Relaxed structures: CaMn4O8

In CaMn4O8, every Ca atom was replaced by Mg, Zn, Sr or Ba. Each began in the structure of CaMn4O8, and the atoms and the lattice relaxed within its symmetry.

CaMn4O8 (R-3m), spin-polarized, relaxed in PBE (Quantum ESPRESSO):
{"group": "R-3m", "cell": {"a": 5.693, "c": 16.86}, "sites": [["Ca", "3b", 0, 0, 0.5], ["Mn", "3a", 0, 0, 0], ["Mn", "9e", 0, 0.5, 0], ["O", "6c", 0, 0, 0.2748], ["O", "18h", 0.0034, 0.5017, 0.2716]]}

CaMn4O8 (R-3m), spin-polarized, relaxed in WC (SIESTA):
{"group": "R-3m", "cell": {"a": 5.605, "c": 16.672}, "sites": [["Ca", "3b", 0, 0, 0.5], ["Mn", "3a", 0, 0, 0], ["Mn", "9e", 0, 0.5, 0], ["O", "6c", 0, 0, 0.2734], ["O", "18h", 0.0027, 0.5013, 0.2708]]}

MgMn4O8 (R-3m), spin-polarized, relaxed in WC (SIESTA):
{"group": "R-3m", "cell": {"a": 5.591, "c": 14.99}, "sites": [["Mg", "3b", 0, 0, 0.5], ["Mn", "3a", 0, 0, 0], ["Mn", "9e", 0, 0.5, 0], ["O", "6c", 0, 0, 0.2672], ["O", "18h", 0.0072, 0.5036, 0.2631]]}

ZnMn4O8 (R-3m), spin-polarized, relaxed in PBEsol (VASP):
{"group": "R-3m", "cell": {"a": 5.612, "c": 14.959}, "sites": [["Mn", "3a", 0, 0, 0], ["Mn", "9e", 0, 0.5, 0], ["O", "6c", 0, 0, 0.268], ["O", "18h", 0.0091, 0.5045, 0.2634], ["Zn", "3b", 0, 0, 0.5]]}

ZnMn4O8 (R-3m), spin-polarized, relaxed in WC (SIESTA):
{"group": "R-3m", "cell": {"a": 5.668, "c": 14.905}, "sites": [["Mn", "3a", 0, 0, 0], ["Mn", "9e", 0, 0.5, 0], ["O", "6c", 0, 0, 0.2678], ["O", "18h", 0.0141, 0.507, 0.2632], ["Zn", "3b", 0, 0, 0.5]]}

SrMn4O8 (R-3m), spin-polarized, unstable to distortion according to a learned potential, relaxed in WC (SIESTA):
{"group": "R-3m", "cell": {"a": 5.611, "c": 17.769}, "sites": [["Mn", "3a", 0, 0, 0], ["Mn", "9e", 0, 0.5, 0], ["O", "6c", 0, 0, 0.2767], ["O", "18h", 0.0014, 0.5007, 0.2749], ["Sr", "3b", 0, 0, 0.5]]}

BaMn4O8 (R-3m), spin-polarized, unstable to distortion according to a learned potential, relaxed in PBE (Quantum ESPRESSO):
{"group": "R-3m", "cell": {"a": 5.712, "c": 19.157}, "sites": [["Ba", "3b", 0, 0, 0.5], ["Mn", "3a", 0, 0, 0], ["Mn", "9e", 0, 0.5, 0], ["O", "6c", 0, 0, 0.2811], ["O", "18h", 0.0007, 0.5003, 0.2796]]}

BaMn4O8 (R-3m), spin-polarized, unstable to distortion according to a learned potential, relaxed in WC (SIESTA):
{"group": "R-3m", "cell": {"a": 5.618, "c": 18.838}, "sites": [["Ba", "3b", 0, 0, 0.5], ["Mn", "3a", 0, 0, 0], ["Mn", "9e", 0, 0.5, 0], ["O", "6c", 0, 0, 0.2796], ["O", "18h", 0.0003, 0.5002, 0.2785]]}

BaMn4O8 (R-3m), held on the lattice of CaMn4O8, spin-polarized, relaxed in PBEsol (VASP):
{"group": "R-3m", "cell": {"a": 5.613, "c": 16.646}, "sites": [["Ba", "3b", 0, 0, 0.5], ["Mn", "3a", 0, 0, 0], ["Mn", "9e", 0, 0.5, 0], ["O", "6c", 0, 0, 0.2734], ["O", "18h", 0.0067, 0.5033, 0.7257]]}

BaMn4O8 (R-3m), held on the lattice of CaMn4O8, spin-polarized, relaxed in WC (SIESTA):
{"group": "R-3m", "cell": {"a": 5.605, "c": 16.668}, "sites": [["Ba", "3b", 0, 0, 0.5], ["Mn", "3a", 0, 0, 0], ["Mn", "9e", 0, 0.5, 0], ["O", "6c", 0, 0, 0.2727], ["O", "18h", 0.0074, 0.5037, 0.7258]]}
